Relaxed structures: TaAl3

Biaxial strain was applied to TaAl3 in the (110) plane. Positive strain is tensile. The atoms and the rest of the lattice relaxed, so that the only stress is the imposed one.

TaAl3 (I4/mmm), -1.2% biaxial strain in the (110) plane, relaxed in PBEsol (our DFT code):
{"group": "Fmmm", "cell": {"a": 5.35, "b": 5.436, "c": 8.399}, "sites": [["Al", "4b", 0, 0, 0.5], ["Al", "8f", 0.25, 0.25, 0.25], ["Ta", "4a", 0, 0, 0]]}

TaAl3 (I4/mmm), -2.4% biaxial strain in the (110) plane, relaxed in PBEsol (our DFT code):
{"group": "Fmmm", "cell": {"a": 5.285, "b": 5.459, "c": 8.297}, "sites": [["Al", "4b", 0, 0, 0.5], ["Al", "8f", 0.25, 0.25, 0.25], ["Ta", "4a", 0, 0, 0]]}

TaAl3 (I4/mmm), -3.6% biaxial strain in the (110) plane, relaxed in PBEsol (our DFT code):
{"group": "Fmmm", "cell": {"a": 5.22, "b": 5.485, "c": 8.195}, "sites": [["Al", "4b", 0, 0, 0.5], ["Al", "8f", 0.25, 0.25, 0.25], ["Ta", "4a", 0, 0, 0]]}

TaAl3 (I4/mmm), -3.6% biaxial strain in the (110) plane, relaxed in PBE (VASP):
{"group": "Fmmm", "cell": {"a": 5.261, "b": 5.53, "c": 8.258}, "sites": [["Al", "4b", 0, 0, 0.5], ["Al", "8f", 0.25, 0.25, 0.25], ["Ta", "4a", 0, 0, 0]]}

TaAl3 (I4/mmm), -3.6% biaxial strain in the (110) plane, relaxed in r2SCAN (our DFT code):
{"group": "Fmmm", "cell": {"a": 5.229, "b": 5.491, "c": 8.198}, "sites": [["Al", "4b", 0, 0, 0.5], ["Al", "8f", 0.25, 0.25, 0.25], ["Ta", "4a", 0, 0, 0]]}

TaAl3 (I4/mmm), -3.6% biaxial strain in the (110) plane, other dimensions held, relaxed in PBEsol (our DFT code):
{"group": "Fmmm", "cell": {"a": 5.22, "b": 5.415, "c": 8.195}, "sites": [["Al", "4b", 0, 0, 0.5], ["Al", "8f", 0.25, 0.25, 0.25], ["Ta", "4a", 0, 0, 0]]}
